Relaxed structures: SiGe

In SiGe, one Si atom in 16 (site 4 of 4) was replaced by B or P. All runs used one cell of 32 atoms, in which the atoms and the lattice relaxed.

B substituting for Si (site 4 of 4) in SiGe (P3m1), 1 in 16, relaxed in PBEsol (GPAW):
{"group": "P3m1", "cell": {"a": 7.754, "c": 12.789}, "sites": [["B", "1a", 0, 0, 0.1545], ["Ge", "1a", 0, 0, 0.323], ["Ge", "1b", "1/3", "2/3", 0.9131], ["Ge", "1c", "2/3", "1/3", 0.6526], ["Ge", "1c", "2/3", "1/3", 0.8476], ["Ge", "3d", 0.1658, 0.3317, 0.8434], ["Ge", "3d", 0.1664, 0.3327, 0.6522], ["Ge", "3d", 0.3307, 0.1654, 0.9178], ["Ge", "3d", 0.5004, 0.0008, 0.3421], ["Si", "1b", "1/3", "2/3", 0.1003], ["Si", "1b", "1/3", "2/3", 0.4065], ["Si", "1b", "1/3", "2/3", 0.5885], ["Si", "3d", 0.3011, 0.1506, 0.1056], ["Si", "3d", 0.3264, 0.1632, 0.4036], ["Si", "3d", 0.3321, 0.1661, 0.5865], ["Si", "3d", 0.502, 0.004, 0.1534]]}

P substituting for Si (site 4 of 4) in SiGe (P3m1), 1 in 16, spin-polarized, relaxed in PBEsol (GPAW):
{"group": "P3m1", "cell": {"a": 7.857, "c": 12.761}, "sites": [["Ge", "1a", 0, 0, 0.3435], ["Ge", "1b", "1/3", "2/3", 0.9098], ["Ge", "1c", "2/3", "1/3", 0.651], ["Ge", "1c", "2/3", "1/3", 0.847], ["Ge", "3d", 0.0017, 0.5009, 0.3445], ["Ge", "3d", 0.1662, 0.3324, 0.6509], ["Ge", "3d", 0.1665, 0.333, 0.844], ["Ge", "3d", 0.3309, 0.1654, 0.9122], ["P", "1a", 0, 0, 0.1539], ["Si", "1b", "1/3", "2/3", 0.0971], ["Si", "1b", "1/3", "2/3", 0.4078], ["Si", "1b", "1/3", "2/3", 0.5906], ["Si", "3d", 0.0029, 0.5014, 0.1558], ["Si", "3d", 0.3326, 0.1663, 0.588], ["Si", "3d", 0.3333, 0.1667, 0.1002], ["Si", "3d", 0.3348, 0.1674, 0.4042]]}
